Relaxed structures: CrPtNi6

In CrPtNi6, a fraction x of the Cr atoms was replaced by Mo. Every composition used one cell of 16 atoms with 2 of these sites, and the atoms and the lattice relaxed.

CrPtNi6 (Fmmm), spin-polarized, relaxed in r2SCAN:
{"group": "Fmmm", "cell": {"a": 5.087, "b": 7.082, "c": 10.314}, "sites": [["Cr", "4a", 0, 0, 0], ["Ni", "8i", 0, 0, 0.2526], ["Ni", "16j", 0.25, 0.25, 0.1332], ["Pt", "4b", 0, 0, 0.5]]}

CrPtNi6 (Fmmm), spin-polarized, relaxed in PBEsol:
{"group": "Fmmm", "cell": {"a": 5.055, "b": 7.029, "c": 10.003}, "sites": [["Cr", "4a", 0, 0, 0], ["Ni", "8i", 0, 0, 0.245], ["Ni", "16j", 0.25, 0.25, 0.128], ["Pt", "4b", 0, 0, 0.5]]}

MoPtNi6 (Fmmm), relaxed in r2SCAN:
{"group": "Fmmm", "cell": {"a": 5.212, "b": 7.052, "c": 10.158}, "sites": [["Mo", "4a", 0, 0, 0], ["Ni", "8i", 0, 0, 0.2468], ["Ni", "16j", 0.25, 0.25, 0.1301], ["Pt", "4b", 0, 0, 0.5]]}

MoPtNi6 (Fmmm), relaxed in PBEsol:
{"group": "Fmmm", "cell": {"a": 5.185, "b": 7.045, "c": 10.124}, "sites": [["Mo", "4a", 0, 0, 0], ["Ni", "8i", 0, 0, 0.2468], ["Ni", "16j", 0.25, 0.25, 0.1298], ["Pt", "4b", 0, 0, 0.5]]}
